Li2SrNb2Se7 (I4/mmm)

This crystal was modelled from Li2SrNb2O7 (I4/mmm) by replacing O by Se.

Method
The geometry is from PBEsol (VASP, 520 eV cutoff) under symmetry constraints. Values from the machine-learned potential MACE-MPA-0 follow a separate relaxation.

Computing times, on virtual CPUs of a shared server
Method | k-points | One run
PBEsol (VASP) | 7×7×7 | 2.8 min on 6 CPUs
MACE-MPA-0 | n/a | under 1 s on 1 CPU
One run is the wall time to compute the 12-atom cell from scratch, at fixed geometry with those k-points, plus any analysis of its bands, orbitals and charges, which differs between methods.

A machine-learned potential finds that this structure, once disturbed, distorts and gains at least 86 meV per atom. The density of states is a broadened average over interpolated bands, and can be 20% or more from the value at the Fermi level itself.

Properties
Property | Method and value
Formation energy (eV/atom) | PBEsol gives −0.882, MACE-MPA-0 gives −0.908
Volume per atom (Å³) | PBEsol gives 22.43, MACE-MPA-0 gives 23.14
Density of states within 0.4 eV of E_F (states/eV per atom) | PBEsol gives 0.36

It has no band gap in PBEsol, and the states at the Fermi level are mainly Se p and Nb d.

Stability
At 0 K, MACE-MPA-0 finds it unstable, with imaginary vibration at the zone centre (down to 103i cm⁻¹).

Structure
Tetragonal, I4/mmm (No. 139), with a = 5.115 Å, c = 20.572 Å
Li 4d (0, 1/2, 1/4)
Se 8g (0, 1/2, 0.1142), 4e (0, 0, 0.2560), 2b (0, 0, 1/2)
Sr 2a (0, 0, 0)
Nb 4e (0, 0, 0.3749)